Relaxed structures: Ga2S3

In Ga2S3, a fraction x of the Ga atoms was replaced by Al. Every composition used one cell of 10 atoms with 4 of these sites, and the atoms and the lattice relaxed.

Ga2S3 (Cc), relaxed in WC (GPAW):
{"group": "Cc", "cell": {"a": 11.134, "b": 6.409, "c": 7.03, "beta": 120.99}, "sites": [["Ga", "4a", 0.1591, 0.4038, 0.4912], ["Ga", "4a", 0.5, 0.4324, 0.4994], ["S", "4a", 0.0228, 0.4185, 0.1055], ["S", "4a", 0.2085, 0.0845, 0.6365], ["S", "4a", 0.3617, 0.3993, 0.1126]]}

Ga2S3 (Cc), relaxed in BEEF-vdW (VASP):
{"group": "Cc", "cell": {"a": 11.436, "b": 6.553, "c": 7.147, "beta": 121.01}, "sites": [["Ga", "4a", 0.1592, 0.4018, 0.4895], ["Ga", "4a", 0.4994, 0.4347, 0.4987], ["S", "4a", 0.0305, 0.4118, 0.1064], ["S", "4a", 0.2005, 0.0905, 0.6349], ["S", "4a", 0.3624, 0.4132, 0.1157]]}

AlGa3S6 (P1), relaxed in PBEsol (our DFT code):
10
Lattice="5.5651 -3.1987 0.0134 5.5684 3.2043 0.0111 -3.6294 -0.0039 5.9794" pbc="T T T"
Al 5.561 -2.765 0.019
S 5.481 -0.548 0.642
S 9.195 -0.586 0.698
S 1.786 -0.547 0.8
Ga 5.552 -0.622 2.951
Ga 3.758 2.772 3.003
S 3.647 0.534 3.624
S 7.367 0.596 3.71
S -0.013 0.552 3.811
Ga 3.741 0.628 5.933

AlGa3S6 (P1), relaxed in WC (GPAW):
10
Lattice="5.5671 -3.2026 0.0109 5.5719 3.2111 0.0069 -3.6348 -0.0065 5.9997" pbc="T T T"
Al 5.563 -2.762 0.013
S 5.462 -0.547 0.638
S 9.209 -0.598 0.686
S 1.793 -0.53 0.801
Ga 5.553 -0.623 2.963
Ga 3.763 2.773 3.011
S 3.619 0.519 3.625
S 7.37 0.625 3.718
S 0.012 0.537 3.835
Ga 3.734 0.626 5.949

AlGaS3 (Cc), relaxed in r2SCAN (our DFT code):
{"group": "Cc", "cell": {"a": 11.256, "b": 6.453, "c": 7.063, "beta": 121.27}, "sites": [["Al", "4a", 0.1579, 0.4052, 0.4899], ["Ga", "4a", 0.4994, 0.4347, 0.5011], ["S", "4a", 0.0335, 0.4128, 0.1097], ["S", "4a", 0.1999, 0.0923, 0.6273], ["S", "4a", 0.3615, 0.4155, 0.1173]]}

AlGaS3 (Cc), relaxed in PBEsol (our DFT code):
{"group": "Cc", "cell": {"a": 11.133, "b": 6.389, "c": 7.007, "beta": 121.21}, "sites": [["Al", "4a", 0.1585, 0.4053, 0.4913], ["Ga", "4a", 0.4997, 0.434, 0.5012], ["S", "4a", 0.0285, 0.4166, 0.1085], ["S", "4a", 0.2044, 0.0883, 0.6294], ["S", "4a", 0.361, 0.4062, 0.1147]]}

AlGaS3 (Cc), relaxed in WC (GPAW):
{"group": "Cc", "cell": {"a": 11.126, "b": 6.387, "c": 7.021, "beta": 121.21}, "sites": [["Al", "4a", 0.1586, 0.4058, 0.4921], ["Ga", "4a", 0.4996, 0.4331, 0.502], ["S", "4a", 0.0276, 0.4197, 0.1099], ["S", "4a", 0.2065, 0.0876, 0.6275], ["S", "4a", 0.3597, 0.4022, 0.1136]]}

AlGaS3 (Cc), relaxed in BEEF-vdW (VASP):
{"group": "Cc", "cell": {"a": 11.394, "b": 6.527, "c": 7.128, "beta": 121.17}, "sites": [["Al", "4a", 0.1583, 0.4056, 0.4898], ["Ga", "4a", 0.4994, 0.4357, 0.5009], ["S", "4a", 0.0348, 0.4128, 0.1106], ["S", "4a", 0.1991, 0.0946, 0.6276], ["S", "4a", 0.3604, 0.4154, 0.1163]]}

Al3GaS6 (P1), relaxed in PBEsol (our DFT code):
10
Lattice="5.5736 -3.1989 0.0036 5.5748 3.201 0.0014 -3.6444 -0.0027 5.9704" pbc="T T T"
Al 5.561 -2.766 0.028
S 5.511 -0.544 0.646
S 9.19 -0.575 0.685
S 1.796 -0.557 0.752
Al 5.546 -0.609 2.939
Ga 3.745 2.773 3.002
S 3.671 0.528 3.625
S 7.355 0.578 3.698
S -0.012 0.56 3.753
Al 3.728 0.613 5.919

Al3GaS6 (P1), relaxed in WC (GPAW):
10
Lattice="5.5657 -3.1943 0.0007 5.5686 3.1993 -0.0036 -3.644 -0.0057 5.9782" pbc="T T T"
Al 5.55 -2.757 0.025
S 9.177 -0.583 0.671
S 1.803 -0.549 0.737
S 5.494 -0.536 0.65
Al 5.538 -0.608 2.944
Ga 3.738 2.766 3.007
S 3.648 0.507 3.628
S 7.334 0.602 3.696
S 0.017 0.554 3.756
Al 3.715 0.609 5.922

Al2S3 (Cc), relaxed in WC (GPAW):
{"group": "Cc", "cell": {"a": 11.147, "b": 6.4, "c": 6.979, "beta": 121.61}, "sites": [["Al", "4a", 0.0007, 0.0686, 0.0065], ["Al", "4a", 0.1581, 0.4036, 0.4916], ["S", "4a", 0.0278, 0.4169, 0.1061], ["S", "4a", 0.2029, 0.085, 0.6229], ["S", "4a", 0.3626, 0.4117, 0.1182]]}

Al2S3 (Cc), relaxed in BEEF-vdW (VASP):
{"group": "Cc", "cell": {"a": 11.396, "b": 6.532, "c": 7.08, "beta": 121.48}, "sites": [["Al", "4a", 0.1579, 0.4032, 0.4892], ["Al", "4a", 0.4997, 0.434, 0.5027], ["S", "4a", 0.0353, 0.4087, 0.1067], ["S", "4a", 0.1958, 0.0934, 0.6269], ["S", "4a", 0.3634, 0.4243, 0.1198]]}
